Relaxed structures: MgYRh

Films of MgYRh with (10-10) faces were cut to different thicknesses. Each has the bulk's composition, and bare surfaces. Indices refer to the conventional cell of the ordered crystal (P-62m). The in-plane lattice was held at the bulk's, and all atoms relaxed.

MgYRh (P-62m), relaxed in PBEsol:
{"group": "P-62m", "cell": {"a": 7.222, "c": 3.996}, "sites": [["Mg", "3g", 0, 0.7554, 0.5], ["Rh", "1a", 0, 0, 0], ["Rh", "2d", "1/3", "2/3", 0.5], ["Y", "3f", 0, 0.4114, 0]]}

The (10-10) surface of MgYRh (P-62m), 6.3 Å film, relaxed in r2SCAN:
9
Lattice="7.2796 0 0 0 4.0349 0 0 0 18.1521" pbc="T T F"
Y 5.455 0 6.583
Rh 7.129 2.017 7.161
Mg 2.678 2.017 7.436
Y 0.63 0 9.076
Rh 3.573 0 9.076
Mg 5.31 2.017 9.076
Mg 2.678 2.017 10.716
Rh 7.129 2.017 10.991
Y 5.455 0 11.569

The (10-10) surface of MgYRh (P-62m), 6.3 Å film, relaxed in PBEsol:
9
Lattice="7.2227 0 0 0 3.9959 0 0 0 18.1521" pbc="T T F"
Y 5.406 0 6.611
Rh 7.081 1.998 7.166
Mg 2.65 1.998 7.425
Y 0.628 0 9.076
Rh 3.548 0 9.076
Mg 5.277 1.998 9.076
Mg 2.65 1.998 10.727
Rh 7.081 1.998 10.986
Y 5.406 0 11.541

The (10-10) surface of MgYRh (P-62m), 12.5 Å film, relaxed in r2SCAN:
18
Lattice="7.2796 0 0 0 4.0349 0 0 0 24.4127" pbc="T T F"
Y 5.496 0 6.605
Rh 7.192 2.017 7.213
Mg 2.666 2.017 7.361
Rh 3.614 0 8.879
Y 0.624 0 9.122
Mg 5.355 2.017 9.089
Mg 2.745 2.017 10.519
Rh 7.258 2.017 11.219
Y 5.087 0 11.659
Y 1.447 0 12.754
Rh 3.618 2.017 13.194
Mg 6.385 2.017 13.894
Y 4.264 0 15.29
Mg 1.715 2.017 15.323
Rh 7.254 0 15.534
Mg 6.306 2.017 17.052
Rh 3.552 2.017 17.199
Y 1.856 0 17.808

The (10-10) surface of MgYRh (P-62m), 12.5 Å film, relaxed in PBEsol:
18
Lattice="7.2227 0 0 0 3.9959 0 0 0 24.4127" pbc="T T F"
Y 5.444 0 6.655
Rh 7.135 1.998 7.247
Mg 2.638 1.998 7.367
Rh 3.587 0 8.905
Y 0.627 0 9.143
Mg 5.325 1.998 9.128
Mg 2.719 1.998 10.538
Rh 7.202 1.998 11.229
Y 5.048 0 11.662
Y 1.436 0 12.75
Rh 3.591 1.998 13.184
Mg 6.33 1.998 13.874
Y 4.238 0 15.269
Mg 1.714 1.998 15.285
Rh 7.198 0 15.508
Mg 6.249 1.998 17.045
Rh 3.524 1.998 17.166
Y 1.833 0 17.757

The (10-10) surface of MgYRh (P-62m), 18.8 Å film, relaxed in r2SCAN:
27
Lattice="7.2796 0 0 0 4.0349 0 0 0 30.6734" pbc="T T F"
Y 5.502 0 6.583
Rh 7.199 2.017 7.19
Mg 2.674 2.017 7.347
Rh 3.623 0 8.87
Y 0.628 0 9.105
Mg 5.363 2.017 9.065
Mg 2.756 2.017 10.496
Rh 7.27 2.017 11.184
Y 5.094 0 11.631
Y 1.487 0 12.736
Rh 3.623 2.017 13.221
Mg 6.374 2.017 13.805
Y 4.268 0 15.337
Rh 7.263 0 15.337
Mg 1.754 2.017 15.337
Mg 6.374 2.017 16.868
Rh 3.623 2.017 17.452
Y 1.487 0 17.938
Y 5.094 0 19.042
Rh 7.27 2.017 19.489
Mg 2.756 2.017 20.177
Y 0.628 0 21.569
Mg 5.363 2.017 21.609
Rh 3.623 0 21.804
Mg 2.674 2.017 23.327
Rh 7.199 2.017 23.483
Y 5.502 0 24.09

The (10-10) surface of MgYRh (P-62m), 18.8 Å film, relaxed in PBEsol:
27
Lattice="7.2227 0 0 0 3.9959 0 0 0 30.6734" pbc="T T F"
Y 5.449 0 6.659
Rh 7.141 1.998 7.25
Mg 2.645 1.998 7.376
Rh 3.593 0 8.92
Mg 5.331 1.998 9.128
Y 0.633 0 9.15
Mg 2.729 1.998 10.545
Rh 7.216 1.998 11.213
Y 5.057 0 11.659
Y 1.473 0 12.762
Rh 3.596 1.998 13.233
Mg 6.319 1.998 13.808
Y 4.239 0 15.337
Rh 7.207 0 15.337
Mg 1.756 1.998 15.337
Mg 6.319 1.998 16.865
Rh 3.596 1.998 17.44
Y 1.473 0 17.911
Y 5.057 0 19.015
Rh 7.216 1.998 19.46
Mg 2.729 1.998 20.129
Y 0.633 0 21.523
Mg 5.331 1.998 21.546
Rh 3.593 0 21.753
Mg 2.645 1.998 23.297
Rh 7.141 1.998 23.424
Y 5.449 0 24.014
